Trigonal YZrRu2Cu2 from first principles

The starting structure is that of ZrRu2 (P6_3/mmc), with half of the Ru replaced by Cu and half of the Zr replaced by Y in one ordered arrangement.

We optimised the atoms and lattice with plane-wave PBEsol, keeping the symmetry. For comparison we relaxed it with the machine-learned potential PET-OMat-S.

Computing times, on virtual CPUs of a shared Intel Xeon (Granite Rapids) server
Method | k-points | One run
PBEsol | 7×7×4 | 57 s on 4 CPUs
r2SCAN | 7×7×4 | 2.8 min on 1 CPU
PET-OMat-S | n/a | under 1 s on 1 CPU
One run is the wall time to compute the 12-atom cell from scratch, at fixed geometry with those k-points, plus any analysis of its bands, orbitals and charges, which differs between methods.

The density of states is a broadened average over interpolated bands, and can be 20% or more from the value at the Fermi level itself.

Formation energy (eV/atom): PBEsol gives −0.236, PET-OMat-S gives −0.251
Volume per atom (Å³): PBEsol gives 16.14, PET-OMat-S gives 16.73
Bulk modulus (GPa): PET-OMat-S gives 129
Density of states within 0.4 eV of E_F (states/eV per atom): PBEsol gives 0.88

It has no band gap in PBEsol.

At 0 K, PET-OMat-S finds no imaginary vibration in a supercell of 48 atoms.

The crystal is trigonal (P3m1). Its primitive cell in fractional coordinates:
a, b, c = 5.156, 5.156, 8.411 Å; α, β, γ = 90°, 90°, 120°
Cu 0.5021 0.0042 0.7537
Cu 0.5021 0.4979 0.7537
Cu 0.9958 0.4979 0.7537
Cu 0.3333 0.6667 0.5022
Y 0.6667 0.3333 0.4285
Y 0 0 0.5735
Zr 0 0 0.9509
Zr 0.6667 0.3333 0.0537
Ru 0.6711 0.8355 0.2433
Ru 0.1645 0.3289 0.2433
Ru 0.3333 0.6667 0.0002
Ru 0.1645 0.8355 0.2433